Crystal record: SrSiO3 (R32)

SrSiO3 was derived from BaCO3 (R32) by replacing Ba by Pb, then replacing Pb by Sr, then replacing C by Si.

How was it computed?
The geometry is from HSE06 (VASP, 520 eV cutoff) under symmetry constraints. Single-point runs followed with RPA@r2SCAN (VASP). Values from r2SCAN (VASP) follow a separate relaxation.

Computing times, on virtual CPUs of a shared Intel Xeon server
Method | k-points | One run
HSE06 (VASP) | 4×4×4 | 7.5 min on 1 CPU
r2SCAN (VASP) | 7×7×7 | 69 s on 1 CPU
TASK (VASP) | 7×7×7 | 72 s on 1 CPU
revTPSS (VASP) | 7×7×7 | 1.9 min on 1 CPU
DD-r2SCANH (VASP) | 4×4×4 | 92 s on 4 CPUs
RPA@r2SCAN (VASP) | n/a | 41 min on 16 CPUs
HSE06+BSE (VASP) | 7×7×7 | 10 min on 16 CPUs
One run is the wall time to compute the 5-atom cell from scratch, at fixed geometry with those k-points, plus any analysis of its bands, orbitals and charges, which differs between methods. One run of DD-r2SCANH (VASP) leaves out the run for its permittivity. Semilocal runs correct the energies, forces and stresses of HSE06 (VASP) for a coarse k-mesh, and a single run's time leaves them out. The time of a method with +BSE in its name includes its semilocal bands and screening, but not the run whose gap it borrows. The RPA's time for a cell covers about twenty starts of its program, on the primitive cell and several k-meshes, which count as one run.

The RPA's numerical error is about 5 meV per atom in a crystal with a clear gap and 15 in one without, or at times three times that, so it doesn't resolve smaller differences. Optical values are for the mean permittivity over polarisations, from direct transitions, broadened by 0.1 eV or more, and lack excitons, local fields and phonons. They have a k-mesh of their own (18×18×18), which can leave them a few per cent off. For HSE06 they come from its own bands, often on a coarser mesh. The onset of absorption is not the band gap. In tests on known crystals, it was typically 23% too low in PBEsol and 8% too low in r2SCAN, but 9% too high with the hybrid HSE06. In tests on transparent crystals, the index at 589 nm was typically 11% too high in PBEsol and 6% too high in r2SCAN, and 3 or 4% off with the hybrid HSE06. The HSE06 k-mesh is coarse, which can put its gap about 0.05 eV off.

What does the calculation predict?
Property | HSE06 | r2SCAN | RPA@r2SCAN
Band gap (eV) | 4.93 | 3.78 | n/a
Formation energy (eV/atom) | −2.783 | −2.912 | −2.931
Volume per atom (Å³) | 16.66 | 16.51 | n/a
Onset of strong absorption (10 per μm), in eV | 6.59 | 5.47 | n/a
Reflectance at 589 nm (%) | 5.3 | 6.5 | n/a
Refractive index at 589 nm | 1.60 | 1.68 | n/a

In HSE06 the gap is indirect; the valence edge is mainly O p. The hybrid DD-r2SCANH in the program VASP disagrees on the band gap, giving 6.90 eV. Excitons were added by the Bethe-Salpeter equation (HSE06+BSE, in VASP), on PBEsol bands moved rigidly to the gap of HSE06. In tests, such excitons' binding energies lay up to 35% above those of published calculations. The ions are held still. In a polar crystal their screening weakens the real binding, at times severalfold if it is well under 1 eV. The equation's k-mesh and limited bands can put its refractive index 5% off, or 10% near the absorption edge. HSE06's gap is often 1 to 3 eV too narrow in a wide-gap crystal, and about 1 eV in a thin film, which puts the excitons too low by as much, and an index up to 15% too high. In HSE06+BSE, the lowest direct exciton's binding energy is 1.16 eV and the mean refractive index at 589 nm is 1.75. The binding energy counts from the smallest direct gap, and that exciton is dark or weak.

What has been measured?
A sample of this composition has been made, with a cell that fits P21/c (Machida et al., 1982).

What is known of its stability?
At 0 K, PBEsol in the program GPAW finds no imaginary vibration at the zone centre.

Where are the atoms?
The crystal is trigonal (R32). Its primitive cell in extended XYZ format, in Å:
5
Lattice="2.7792 1.6046 3.1127 -2.7792 1.6046 3.1127 0 -3.2092 3.1127" pbc="T T T"
Si 0 0 4.669
O -1.568 0 4.669
O 0.784 -1.358 4.669
O 0.784 1.358 4.669
Sr 0 0 0

Sr has 6 O at 2.54 Å; Si has 3 O at 1.57 Å.